Relaxed structures: NaBaAgHfS4

In NaBaAgHfS4, every Na atom was replaced by Li or K. Each began in the structure of NaBaAgHfS4, and the atoms and the lattice relaxed within its symmetry.

NaBaAgHfS4 (P-42c), relaxed in PBEsol (VASP):
{"group": "P-42c", "cell": {"a": 6.978, "c": 8.147}, "sites": [["Ag", "2f", 0.5, 0.5, 0], ["Ba", "2b", 0, 0.5, 0.75], ["Hf", "2d", 0, 0.5, 0.25], ["Na", "2e", 0, 0, 0], ["S", "8n", 0.2044, 0.3075, 0.0835]]}

NaBaAgHfS4 (P-42c), relaxed in MS1 (VASP):
{"group": "P-42c", "cell": {"a": 7.064, "c": 8.405}, "sites": [["Ag", "2f", 0.5, 0.5, 0], ["Ba", "2b", 0, 0.5, 0.75], ["Hf", "2d", 0, 0.5, 0.25], ["Na", "2e", 0, 0, 0], ["S", "8n", 0.2002, 0.3078, 0.0877]]}

LiBaAgHfS4 (P-42c), relaxed in PBEsol (VASP):
{"group": "P-42c", "cell": {"a": 6.759, "c": 8.208}, "sites": [["Ag", "2f", 0.5, 0.5, 0], ["Ba", "2b", 0, 0.5, 0.75], ["Hf", "2d", 0, 0.5, 0.25], ["Li", "2e", 0, 0, 0], ["S", "8n", 0.1977, 0.2933, 0.0805]]}

LiBaAgHfS4 (P-42c), relaxed in r2SCAN (VASP):
{"group": "P-42c", "cell": {"a": 6.842, "c": 8.365}, "sites": [["Ag", "2f", 0.5, 0.5, 0], ["Ba", "2b", 0, 0.5, 0.75], ["Hf", "2d", 0, 0.5, 0.25], ["Li", "2e", 0, 0, 0], ["S", "8n", 0.1949, 0.294, 0.084]]}

LiBaAgHfS4 (P-42c), relaxed in MS1 (VASP):
{"group": "P-42c", "cell": {"a": 6.83, "c": 8.505}, "sites": [["Ag", "2f", 0.5, 0.5, 0], ["Ba", "2b", 0, 0.5, 0.75], ["Hf", "2d", 0, 0.5, 0.25], ["Li", "2e", 0, 0, 0], ["S", "8n", 0.1944, 0.2935, 0.0861]]}

KBaAgHfS4 (P-42c), unstable to distortion according to a learned potential, relaxed in PBEsol (VASP):
{"group": "P-42c", "cell": {"a": 7.264, "c": 8.048}, "sites": [["Ag", "2f", 0.5, 0.5, 0], ["Ba", "2b", 0, 0.5, 0.75], ["Hf", "2d", 0, 0.5, 0.25], ["K", "2e", 0, 0, 0], ["S", "8n", 0.2069, 0.3252, 0.082]]}

KBaAgHfS4 (P-42c), unstable to distortion according to a learned potential, relaxed in r2SCAN (VASP):
{"group": "P-42c", "cell": {"a": 7.374, "c": 8.158}, "sites": [["Ag", "2f", 0.5, 0.5, 0], ["Ba", "2b", 0, 0.5, 0.75], ["Hf", "2d", 0, 0.5, 0.25], ["K", "2e", 0, 0, 0], ["S", "8n", 0.2028, 0.3263, 0.0837]]}

KBaAgHfS4 (P-42c), unstable to distortion according to a learned potential, relaxed in MS1 (VASP):
{"group": "P-42c", "cell": {"a": 7.433, "c": 8.202}, "sites": [["Ag", "2f", 0.5, 0.5, 0], ["Ba", "2b", 0, 0.5, 0.75], ["Hf", "2d", 0, 0.5, 0.25], ["K", "2e", 0, 0, 0], ["S", "8n", 0.2002, 0.3292, 0.0821]]}
